Computed properties of In2AlGaSe4 (I-42m)

In2AlGaSe4 was modelled from InGaTe2 (I4/mcm) by replacing 50% of the Ga by Al in an ordered pattern, then replacing Te by Se.

r2SCAN: meta-GGA DFT (our DFT code), gave the structure
HSE06: hybrid DFT (our DFT code), relaxed for itself
PBEsol: plane-wave DFT (our DFT code), relaxed for itself
PET-MAD-S 1.6: machine-learned potential, relaxed for itself

Computing times, on virtual CPUs of a shared AMD EPYC server
Method | k-points | One run
r2SCAN (our DFT code) | 7×7×7 | 1.9 min on 1 CPU
r2SCAN (GPAW) | 7×7×7 | not given
PBEsol (our DFT code) | 7×7×7 | 50 s on 1 CPU
rSCAN (VASP) | 7×7×7 | not given
HISS (our DFT code) | 7×7×7 | 52 s on 12 CPUs
HSE06 (our DFT code) | 7×7×7 | 68 s on 12 CPUs
PET-MAD-S 1.6 | n/a | under 1 s on 1 CPU
One run is the wall time to compute the 8-atom cell from scratch, at fixed geometry with those k-points, plus any analysis of its bands, orbitals and charges, which differs between methods.

A machine-learned potential finds that this structure, once disturbed, distorts and gains at least 17 meV per atom. The density of states is a broadened average over interpolated bands, and can be 20% or more from the value at the Fermi level itself.

The crystal is tetragonal (I-42m). Its primitive cell in extended XYZ format, in Å:
8
Lattice="-4.0743 4.0743 3.1413 4.0743 -4.0743 3.1413 4.0743 4.0743 -3.1413" pbc="T T T"
Al 4.074 0 1.571
Ga 0 4.074 1.571
In 0 0 4.712
In 0 0 1.571
Se 5.377 1.303 0.015
Se -1.303 2.772 3.156
Se 2.772 1.303 3.126
Se 1.303 2.772 -0.015

At 0 K, r2SCAN finds it unstable, with imaginary vibration at the zone centre (down to 47i cm⁻¹).

Property | r2SCAN | HSE06 | PBEsol | PET-MAD-S 1.6
Band gap (eV) | 0.02 | 0.25 | 0.00 | n/a
Formation energy (eV/atom) | −0.690 | −0.673 | −0.555 | −0.693
Volume per atom (Å³) | 26.07 | 26.21 | 24.57 | 26.21
Density of states at E_F (states/eV per atom) | n/a | n/a | 0.06 | n/a
Highest phonon at Γ (cm⁻¹) | 374 | 377 | 363 | 380